Computed properties of MgZn3Hg2S6 (P1)

This crystal was modelled from Cd2HgS3 (Cmc21) by replacing 75% of the Cd by Zn in an ordered pattern, then replacing Cd by Mg.

The geometry is from HSE06 (our DFT code, 420 eV cutoff). Single-point runs followed with r2SCAN+SOC (our DFT code). Values from r2SCAN (our DFT code) follow a separate relaxation.

Computing times, on virtual CPUs of a shared AMD EPYC server
Method | k-points | One run
HSE06 (our DFT code) | 2×2×2 | 56 s on 1 CPU
r2SCAN (our DFT code) | 4×4×4 | 2 min on 1 CPU
r2SCAN+SOC (our DFT code) | 4×4×4 | 2 min on 4 CPUs
TASK (GPAW) | 4×4×4 | not given
PBEsol0 (our DFT code) | 3×3×3 | 83 s on 2 CPUs
One run is the wall time to compute the 12-atom cell from scratch, at fixed geometry with those k-points, plus any analysis of its bands, orbitals and charges, which differs between methods. Semilocal runs correct the energies, forces and stresses of HSE06 (our DFT code) and PBEsol0 (our DFT code) for a coarse k-mesh, and a single run's time leaves them out.

The formation energy's elemental references include the S8 molecule. The HSE06 k-mesh is coarse, which can put its gap about 0.1 eV off.

data_MgZn3Hg2S6
_symmetry_space_group_name_H-M 'P1'
_symmetry_Int_Tables_number 1
_cell_length_a 6.497
_cell_length_b 6.883
_cell_length_c 6.886
_cell_angle_alpha 60.02
_cell_angle_beta 89.92
_cell_angle_gamma 89.96
loop_
_atom_site_label
_atom_site_fract_x
_atom_site_fract_y
_atom_site_fract_z
S1 0.6053 0.1863 0.8232
S2 0.1041 0.8129 0.1864
S3 0.1212 0.1668 0.4767
S4 0.6363 0.8237 0.5226
S5 0.1356 0.5225 0.8326
S6 0.6361 0.4879 0.1579
Mg1 0.4985 0.1663 0.4948
Zn1 0.9987 0.8301 0.5055
Zn2 0.5 0.5056 0.8345
Zn3 0.9985 0.4976 0.1622
Hg1 0.0001 0.1751 0.8279
Hg2 0.4981 0.8252 0.1759

Band gap (eV): HSE06 gives 2.36, r2SCAN gives 1.72, r2SCAN+SOC gives 1.71
Formation energy (eV/atom): HSE06 gives −0.827, r2SCAN gives −0.845
Volume per atom (Å³): HSE06 gives 22.23, r2SCAN gives 22.02
Bulk modulus (GPa): HSE06 gives 66, r2SCAN gives 68

In HSE06 the gap is direct. The hybrid PBEsol0 in our DFT code disagrees on the band gap, giving 3.01 eV.

At 0 K, PBEsol in our DFT code finds no imaginary vibration at the zone centre.